Orthorhombic Cs2AgInBr3Cl3 from first principles

This crystal was derived from Cs2AgInCl6 (Fm-3m) by replacing 50% of the Cl by Br in an ordered pattern.

We optimised the atoms and lattice with plane-wave PBEsol in our DFT code, keeping the symmetry. We then ran the hybrid HSE06@PBE (GPAW) and r2SCAN (GPAW) on the result. For comparison we relaxed it with the machine-learned potential PET-OMat-S+D3(BJ).

Computing times, on virtual CPUs of a shared Intel Xeon (Granite Rapids) server
Method | k-points | One run
PBEsol (our DFT code) | 4×4×4 | not given
r2SCAN (GPAW) | 4×4×4 | 10 min on 8 CPUs
HSE06@PBE (GPAW) | 2×2×2 | 1.9 min on 2 CPUs
PET-OMat-S+D3(BJ) | n/a | under 1 s on 1 CPU
One run is the wall time to compute the 10-atom cell from scratch, at fixed geometry with those k-points, plus any analysis of its bands, orbitals and charges, which differs between methods.

The formation energy's elemental references include the Br2 molecule.

Orthorhombic, Fmm2 (No. 42), with a = 10.428 Å, b = 10.863 Å, c = 10.680 Å
Br 4a (0, 0, 0.2476), 8c (0, 0.2522, 0.4975)
Cl 8d (0.2569, 0, 0.4973), 4a (0, 0, 0.7589)
Ag 4a (0, 0, 0.5097)
In 4a (0, 0, 0.9971)
Cs 8b (1/4, 1/4, 0.2486)

In has 3 Br at 2.68 to 2.69 and 3 Cl at 2.53 to 2.54 Å; Ag has 3 Br at 2.74 to 2.80 and 3 Cl at 2.66 to 2.68 Å.

Band gap (eV): PBEsol gives 0.31, HSE06@PBE gives 1.56, r2SCAN gives 0.93
Formation energy (eV/atom): PBEsol gives −1.368, PET-OMat-S+D3(BJ) gives −1.535
Volume per atom (Å³): PBEsol gives 30.25, PET-OMat-S+D3(BJ) gives 31.34
Harmonic-mean electron mass (m_e): PBEsol gives 0.205

In PBEsol the gap is direct; the valence edge is mainly Br p and Ag d; the conduction edge is mainly In s and Ag s.

At 0 K, PBEsol finds a vibration that is very soft or unstable.